Relaxed structures: HfSnO4

Hydrostatic pressure was applied to HfSnO4. The atoms and the lattice relaxed at each pressure.

HfSnO4 (R-3m), unstable to distortion according to a learned potential, relaxed in PBEsol (VASP):
{"group": "R-3m", "cell": {"a": 3.518, "c": 18.107}, "sites": [["Hf", "3b", 0, 0, 0.5], ["O", "6c", 0, 0, 0.125], ["O", "6c", 0, 0, 0.3765], ["Sn", "3a", 0, 0, 0]]}

HfSnO4 (R-3m), unstable to distortion according to a learned potential, relaxed in vdW-DF-cx (SIESTA):
{"group": "R-3m", "cell": {"a": 3.552, "c": 18.317}, "sites": [["Hf", "3b", 0, 0, 0.5], ["O", "6c", 0, 0, 0.1254], ["O", "6c", 0, 0, 0.3771], ["Sn", "3a", 0, 0, 0]]}

HfSnO4 (R-3m), at 2.5 GPa, relaxed in PBEsol (VASP):
{"group": "R-3m", "cell": {"a": 3.508, "c": 18.024}, "sites": [["Hf", "3b", 0, 0, 0.5], ["O", "6c", 0, 0, 0.1249], ["O", "6c", 0, 0, 0.3765], ["Sn", "3a", 0, 0, 0]]}

HfSnO4 (R-3m), at 2.5 GPa, relaxed in vdW-DF-cx (SIESTA):
{"group": "R-3m", "cell": {"a": 3.541, "c": 18.24}, "sites": [["Hf", "3b", 0, 0, 0.5], ["O", "6c", 0, 0, 0.1253], ["O", "6c", 0, 0, 0.377], ["Sn", "3a", 0, 0, 0]]}

HfSnO4 (R-3m), at 5 GPa, relaxed in PBEsol (VASP):
{"group": "R-3m", "cell": {"a": 3.498, "c": 17.948}, "sites": [["Hf", "3b", 0, 0, 0.5], ["O", "6c", 0, 0, 0.1248], ["O", "6c", 0, 0, 0.3764], ["Sn", "3a", 0, 0, 0]]}

HfSnO4 (R-3m), at 5 GPa, relaxed in vdW-DF-cx (SIESTA):
{"group": "R-3m", "cell": {"a": 3.53, "c": 18.156}, "sites": [["Hf", "3b", 0, 0, 0.5], ["O", "6c", 0, 0, 0.1252], ["O", "6c", 0, 0, 0.377], ["Sn", "3a", 0, 0, 0]]}

HfSnO4 (R-3m), at 7.5 GPa, relaxed in PBEsol (VASP):
{"group": "R-3m", "cell": {"a": 3.488, "c": 17.879}, "sites": [["Hf", "3b", 0, 0, 0.5], ["O", "6c", 0, 0, 0.1247], ["O", "6c", 0, 0, 0.3764], ["Sn", "3a", 0, 0, 0]]}

HfSnO4 (R-3m), at 7.5 GPa, relaxed in vdW-DF-cx (SIESTA):
{"group": "R-3m", "cell": {"a": 3.518, "c": 18.098}, "sites": [["Hf", "3b", 0, 0, 0.5], ["O", "6c", 0, 0, 0.1251], ["O", "6c", 0, 0, 0.377], ["Sn", "3a", 0, 0, 0]]}
